Computed properties of Ti2MoWCN (Imm2)

Ti2MoWCN was derived from Ti2Mo2CN (Imm2; itself made from Ti2N by substitution) by making a 1 + 1 superlattice of Mo and W (001) planes ({001} on the underlying tetragonal axes).

r2SCAN: meta-GGA DFT (VASP), gave the structure
PBE: plane-wave DFT (VASP), relaxed for itself
PET-OMAD-S: machine-learned potential, relaxed for itself

Computing times, on virtual CPUs of a shared server
Method | k-points | One run
r2SCAN (VASP) | 10×10×10 | not given
r2SCAN (GPAW) | 10×10×10 | 8.1 min on 8 CPUs
PBE (VASP) | 10×10×10 | not given
revTPSS (VASP) | 10×10×10 | not given
PET-OMAD-S | n/a | under 1 s on 1 CPU
One run is the wall time to compute the 6-atom cell from scratch, at fixed geometry with those k-points, plus any analysis of its bands, orbitals and charges, which differs between methods.

The density of states is a broadened average over interpolated bands, and can be 20% or more from the value at the Fermi level itself. The formation energy's elemental references include diamond-cubic C.

The crystal is orthorhombic (Imm2). Its primitive cell in JSON:
{"lattice_angstrom": [[0.0, -4.1688, 0.0], [-4.2987, 0.0, 0.0], [2.1494, -2.0844, -4.2124]], "species": ["C", "N", "Ti", "Ti", "W", "Mo"], "fractional": [[0.0035, 0.9965, 0.993], [0.2462, 0.2538, 0.5075], [0.0069, 0.4931, 0.9863], [0.7572, 0.2428, 0.4856], [0.4874, 0.0126, 0.0252], [0.2488, 0.7512, 0.5024]]}

At 0 K, PET-OMAD-S finds no imaginary vibration in a supercell of 48 atoms.

Method | Formation energy (eV/atom) | Volume per atom (Å³) | Bulk modulus (GPa) | Density of states within 0.4 eV of E_F (states/eV per atom)
r2SCAN | −0.666 | 12.58 | n/a | 0.65
PBE | −0.604 | 12.70 | n/a | 0.71
PET-OMAD-S | −0.721 | 12.20 | 209 | n/a

It has no band gap in r2SCAN, and the states at the Fermi level are mainly Ti d and Mo d.